Relaxed structures: Mg2CdZnTe4

One point defect at a time was put into Mg2CdZnTe4: Te vacancy (next to 2 Cd and 2 Mg); Zn-on-Te antisite (next to 2 Cd and 2 Mg). The perfect cell has 32 atoms. Its lattice was held, and the atoms relaxed.

Mg2CdZnTe4 (Pmm2), relaxed in SG4 (VASP):
{"group": "Pmm2", "cell": {"a": 4.478, "b": 8.992, "c": 6.368}, "sites": [["Cd", "1b", 0, 0.5, 0.9991], ["Mg", "2h", 0.5, 0.241, 0.4994], ["Te", "1c", 0.5, 0, 0.2256], ["Te", "1d", 0.5, 0.5, 0.264], ["Te", "2g", 0, 0.2379, 0.7568], ["Zn", "1a", 0, 0, 0.999]]}

Mg2CdZnTe4 (Pmm2), relaxed in r2SCAN+SOC (our DFT code):
{"group": "Pmm2", "cell": {"a": 4.516, "b": 9.068, "c": 6.405}, "sites": [["Cd", "1b", 0, 0.5, 0.9989], ["Mg", "2h", 0.5, 0.2416, 0.4994], ["Te", "1c", 0.5, 0, 0.2279], ["Te", "1d", 0.5, 0.5, 0.2649], ["Te", "2g", 0, 0.2378, 0.7552], ["Zn", "1a", 0, 0, 0.9989]]}

A neutral Te vacancy (next to 2 Cd and 2 Mg) in Mg2CdZnTe4 (Pmm2), 32-atom cell, relaxed in HSE06 (our DFT code):
{"group": "Fmm2", "cell": {"a": 18.095, "b": 18.15, "c": 12.823}, "sites": [["Cd", "8d", 0.0796, 0, 0.8585], ["Cd", "8d", 0.1326, 0, 0.3686], ["Mg", "8c", 0, 0.1298, 0.1274], ["Mg", "8c", 0, 0.1467, 0.6103], ["Mg", "16e", 0.2479, 0.1246, 0.129], ["Te", "4a", 0, 0, 0.2466], ["Te", "8b", 0.25, 0.25, 0.2597], ["Te", "8c", 0, 0.2494, 0.7668], ["Te", "8d", 0.2325, 0, 0.7528], ["Te", "16e", 0.1236, 0.1261, 0.9981], ["Te", "16e", 0.1276, 0.1296, 0.4975], ["Zn", "16e", 0.1281, 0.2462, 0.8808]]}

A neutral Te vacancy (next to 2 Cd and 2 Mg) in Mg2CdZnTe4 (Pmm2), 32-atom cell, relaxed in PBEsol (our DFT code):
{"group": "Fmm2", "cell": {"a": 17.929, "b": 17.994, "c": 12.742}, "sites": [["Cd", "8d", 0.0801, 0, 0.8528], ["Cd", "8d", 0.1325, 0, 0.3703], ["Mg", "8c", 0, 0.1305, 0.1262], ["Mg", "8c", 0, 0.1366, 0.6211], ["Mg", "16e", 0.2474, 0.1248, 0.1279], ["Te", "4a", 0, 0, 0.2472], ["Te", "8b", 0.25, 0.25, 0.2618], ["Te", "8c", 0, 0.2488, 0.7677], ["Te", "8d", 0.2322, 0, 0.7535], ["Te", "16e", 0.1231, 0.1244, 0.9938], ["Te", "16e", 0.1265, 0.1298, 0.4978], ["Zn", "16e", 0.1269, 0.2465, 0.8811]]}

A neutral Te vacancy (next to 2 Cd and 2 Mg) in Mg2CdZnTe4 (Pmm2), 32-atom cell, relaxed in r2SCAN (our DFT code):
{"group": "Fmm2", "cell": {"a": 18.061, "b": 18.135, "c": 12.808}, "sites": [["Cd", "8d", 0.079, 0, 0.8568], ["Cd", "8d", 0.1329, 0, 0.3687], ["Mg", "8c", 0, 0.1301, 0.1275], ["Mg", "8c", 0, 0.145, 0.6121], ["Mg", "16e", 0.2478, 0.1249, 0.1288], ["Te", "4a", 0, 0, 0.2465], ["Te", "8b", 0.25, 0.25, 0.2608], ["Te", "8c", 0, 0.249, 0.7674], ["Te", "8d", 0.2321, 0, 0.7524], ["Te", "16e", 0.1235, 0.1259, 0.9974], ["Te", "16e", 0.1274, 0.13, 0.4973], ["Zn", "16e", 0.1278, 0.2461, 0.8811]]}

A neutral Te vacancy (next to 2 Cd and 2 Mg) in Mg2CdZnTe4 (Pmm2), 32-atom cell, relaxed in SG4 (VASP):
{"group": "Fmm2", "cell": {"a": 17.914, "b": 17.984, "c": 12.736}, "sites": [["Cd", "8d", 0.0812, 0, 0.8496], ["Cd", "8d", 0.1322, 0, 0.3709], ["Mg", "8c", 0, 0.1308, 0.1254], ["Mg", "8c", 0, 0.1321, 0.6263], ["Mg", "16e", 0.2472, 0.1252, 0.1273], ["Te", "4a", 0, 0, 0.2463], ["Te", "8b", 0.25, 0.25, 0.2621], ["Te", "8c", 0, 0.2486, 0.7673], ["Te", "8d", 0.2328, 0, 0.7526], ["Te", "16e", 0.123, 0.1237, 0.9926], ["Te", "16e", 0.1258, 0.1298, 0.4991], ["Zn", "16e", 0.1264, 0.2468, 0.8814]]}

A neutral Te vacancy (next to 2 Cd and 2 Mg) in Mg2CdZnTe4 (Pmm2), 32-atom cell, relaxed in r2SCAN+SOC (our DFT code):
{"group": "Fmm2", "cell": {"a": 18.063, "b": 18.136, "c": 12.809}, "sites": [["Cd", "8d", 0.079, 0, 0.8566], ["Cd", "8d", 0.1329, 0, 0.3688], ["Mg", "8c", 0, 0.1301, 0.1275], ["Mg", "8c", 0, 0.1447, 0.6124], ["Mg", "16e", 0.2479, 0.1249, 0.1288], ["Te", "4a", 0, 0, 0.2465], ["Te", "8b", 0.25, 0.25, 0.2608], ["Te", "8c", 0, 0.249, 0.7674], ["Te", "8d", 0.2321, 0, 0.7525], ["Te", "16e", 0.1235, 0.1258, 0.9973], ["Te", "16e", 0.1274, 0.1299, 0.4973], ["Zn", "16e", 0.1278, 0.2461, 0.8811]]}

A neutral Zn-on-Te antisite (next to 2 Cd and 2 Mg) in Mg2CdZnTe4 (Pmm2), 32-atom cell, relaxed in HSE06 (our DFT code):
{"group": "Fmm2", "cell": {"a": 18.095, "b": 18.15, "c": 12.823}, "sites": [["Cd", "8d", 0.0835, 0, 0.9123], ["Cd", "8d", 0.1373, 0, 0.3575], ["Mg", "8c", 0, 0.119, 0.5941], ["Mg", "8c", 0, 0.1391, 0.1373], ["Mg", "16e", 0.244, 0.1244, 0.6294], ["Te", "4a", 0, 0, 0.2403], ["Te", "8b", 0.25, 0.25, 0.2573], ["Te", "8c", 0, 0.2299, 0.7577], ["Te", "8d", 0.222, 0, 0.7535], ["Te", "16e", 0.126, 0.1335, 0.0118], ["Te", "16e", 0.1288, 0.1304, 0.4827], ["Zn", "4a", 0, 0, 0.7321], ["Zn", "16e", 0.1259, 0.2438, 0.8731]]}

A neutral Zn-on-Te antisite (next to 2 Cd and 2 Mg) in Mg2CdZnTe4 (Pmm2), 32-atom cell, relaxed in PBEsol (our DFT code):
{"group": "Fmm2", "cell": {"a": 17.929, "b": 17.994, "c": 12.742}, "sites": [["Cd", "8d", 0.0832, 0, 0.9133], ["Cd", "8d", 0.1382, 0, 0.3552], ["Mg", "8c", 0, 0.1122, 0.5945], ["Mg", "8c", 0, 0.1414, 0.1385], ["Mg", "16e", 0.2425, 0.1243, 0.6294], ["Te", "4a", 0, 0, 0.2389], ["Te", "8b", 0.25, 0.25, 0.2587], ["Te", "8c", 0, 0.2259, 0.7585], ["Te", "8d", 0.2183, 0, 0.7557], ["Te", "16e", 0.1264, 0.1337, 0.0117], ["Te", "16e", 0.1282, 0.1305, 0.4797], ["Zn", "4a", 0, 0, 0.7384], ["Zn", "16e", 0.1253, 0.243, 0.8727]]}

A neutral Zn-on-Te antisite (next to 2 Cd and 2 Mg) in Mg2CdZnTe4 (Pmm2), 32-atom cell, relaxed in r2SCAN (our DFT code):
{"group": "Fmm2", "cell": {"a": 18.061, "b": 18.135, "c": 12.808}, "sites": [["Cd", "8d", 0.0829, 0, 0.9103], ["Cd", "8d", 0.1378, 0, 0.3572], ["Mg", "8c", 0, 0.1168, 0.5956], ["Mg", "8c", 0, 0.1396, 0.1376], ["Mg", "16e", 0.2436, 0.1248, 0.6292], ["Te", "4a", 0, 0, 0.24], ["Te", "8b", 0.25, 0.25, 0.2583], ["Te", "8c", 0, 0.229, 0.7585], ["Te", "8d", 0.2209, 0, 0.7531], ["Te", "16e", 0.126, 0.1334, 0.0114], ["Te", "16e", 0.1283, 0.1307, 0.4823], ["Zn", "4a", 0, 0, 0.7334], ["Zn", "16e", 0.1258, 0.2435, 0.8735]]}

A neutral Zn-on-Te antisite (next to 2 Cd and 2 Mg) in Mg2CdZnTe4 (Pmm2), 32-atom cell, relaxed in SG4 (VASP):
{"group": "Fmm2", "cell": {"a": 17.914, "b": 17.984, "c": 12.736}, "sites": [["Cd", "8d", 0.0837, 0, 0.9176], ["Cd", "8d", 0.1391, 0, 0.3528], ["Mg", "8c", 0, 0.1079, 0.5927], ["Mg", "8c", 0, 0.143, 0.1397], ["Mg", "16e", 0.2411, 0.1244, 0.6294], ["Te", "4a", 0, 0, 0.2368], ["Te", "8b", 0.25, 0.25, 0.2587], ["Te", "8c", 0, 0.2228, 0.7574], ["Te", "8d", 0.2159, 0, 0.7556], ["Te", "16e", 0.1268, 0.1345, 0.0136], ["Te", "16e", 0.1279, 0.1304, 0.478], ["Zn", "4a", 0, 0, 0.7426], ["Zn", "16e", 0.1248, 0.2424, 0.8719]]}

A neutral Zn-on-Te antisite (next to 2 Cd and 2 Mg) in Mg2CdZnTe4 (Pmm2), 32-atom cell, relaxed in r2SCAN+SOC (our DFT code):
{"group": "Fmm2", "cell": {"a": 18.063, "b": 18.136, "c": 12.809}, "sites": [["Cd", "8d", 0.0828, 0, 0.9102], ["Cd", "8d", 0.1378, 0, 0.3572], ["Mg", "8c", 0, 0.1166, 0.5958], ["Mg", "8c", 0, 0.1396, 0.1376], ["Mg", "16e", 0.2436, 0.1248, 0.6291], ["Te", "4a", 0, 0, 0.2401], ["Te", "8b", 0.25, 0.25, 0.2583], ["Te", "8c", 0, 0.229, 0.7584], ["Te", "8d", 0.221, 0, 0.7531], ["Te", "16e", 0.126, 0.1333, 0.0114], ["Te", "16e", 0.1283, 0.1307, 0.4823], ["Zn", "4a", 0, 0, 0.7336], ["Zn", "16e", 0.1257, 0.2435, 0.8735]]}
